Relaxed structures: HfSnS4

The amount of Al in HfSnS4 was varied, by putting it in place of one Sn atom in cells of 36 and 24 atoms. In each cell the atoms and the lattice relaxed.

Al substituting for Sn in HfSnS4 (P-3m1), 16.7% Al, relaxed in r2SCAN+D3(BJ) (VASP):
{"group": "P31m", "cell": {"a": 6.291, "c": 22.978}, "sites": [["Al", "1a", 0, 0, 0.6248], ["Hf", "1a", 0, 0, 0.1242], ["Hf", "1a", 0, 0, 0.8706], ["Hf", "2b", "1/3", "2/3", 0.1242], ["Hf", "2b", "1/3", "2/3", 0.8707], ["S", "3c", 0, 0.3187, 0.6852], ["S", "3c", 0, 0.3333, 0.1863], ["S", "3c", 0, 0.3334, 0.9329], ["S", "3c", 0, 0.3336, 0.444], ["S", "3c", 0, 0.6667, 0.8088], ["S", "3c", 0, 0.6667, 0.0621], ["S", "3c", 0, 0.6669, 0.316], ["S", "3c", 0, 0.681, 0.5646], ["Sn", "1a", 0, 0, 0.3804], ["Sn", "2b", "1/3", "2/3", 0.3802], ["Sn", "2b", "1/3", "2/3", 0.625]]}

Al substituting for Sn in HfSnS4 (P-3m1), 16.7% Al, relaxed in rev-vdW-DF2 (VASP):
{"group": "P31m", "cell": {"a": 6.307, "c": 22.783}, "sites": [["Al", "1a", 0, 0, 0.6239], ["Hf", "1a", 0, 0, 0.1244], ["Hf", "1a", 0, 0, 0.8709], ["Hf", "2b", "1/3", "2/3", 0.1244], ["Hf", "2b", "1/3", "2/3", 0.8709], ["S", "3c", 0, 0.317, 0.6859], ["S", "3c", 0, 0.3333, 0.1876], ["S", "3c", 0, 0.3334, 0.4464], ["S", "3c", 0, 0.3334, 0.9342], ["S", "3c", 0, 0.6667, 0.0611], ["S", "3c", 0, 0.6668, 0.3147], ["S", "3c", 0, 0.6668, 0.8079], ["S", "3c", 0, 0.6821, 0.5621], ["Sn", "1a", 0, 0, 0.3808], ["Sn", "2b", "1/3", "2/3", 0.3808], ["Sn", "2b", "1/3", "2/3", 0.6242]]}

Al substituting for Sn in HfSnS4 (P-3m1), 25% Al, spin-polarized, relaxed in r2SCAN+D3(BJ) (VASP):
24
Lattice="3.6269 0 0 -1.8135 3.141 0 0 0 46.3921" pbc="T T T"
S 1.813 1.047 1.71
Hf 0 0 3.14
S 0 2.094 4.57
S 1.813 1.047 7.56
Sn 0 0 9.034
S 0 2.094 10.509
S 1.813 1.047 13.262
Al 0 0 14.463
S 0 2.094 15.657
S 1.813 1.047 18.529
Hf 0 0 19.957
S 0 2.094 21.387
S 1.813 1.047 24.38
Hf 0 0 25.81
S 0 2.094 27.241
S 1.813 1.047 30.275
Sn 0 0 31.748
S 0 2.094 33.222
S 1.813 1.047 36.269
Sn 0 0 37.743
S 0 2.094 39.216
S 1.813 1.047 42.243
Hf 0 0 43.674
S 0 2.094 45.104

Al substituting for Sn in HfSnS4 (P-3m1), 25% Al, spin-polarized, relaxed in rev-vdW-DF2 (VASP):
24
Lattice="3.6357 0 0 -1.8178 3.1486 0 0 0 45.8926" pbc="T T T"
S 1.818 1.05 1.687
Hf 0 0 3.129
S 0 2.099 4.573
S 1.818 1.05 7.482
Sn 0 0 8.986
S 0 2.099 10.493
S 1.818 1.05 13.048
Al 0 0 14.27
S 0 2.099 15.474
S 1.818 1.05 18.273
Hf 0 0 19.715
S 0 2.099 21.158
S 1.818 1.05 24.073
Hf 0 0 25.515
S 0 2.099 26.959
S 1.818 1.05 29.895
Sn 0 0 31.395
S 0 2.099 32.896
S 1.818 1.05 35.843
Sn 0 0 37.344
S 0 2.099 38.844
S 1.818 1.05 41.776
Hf 0 0 43.22
S 0 2.099 44.663
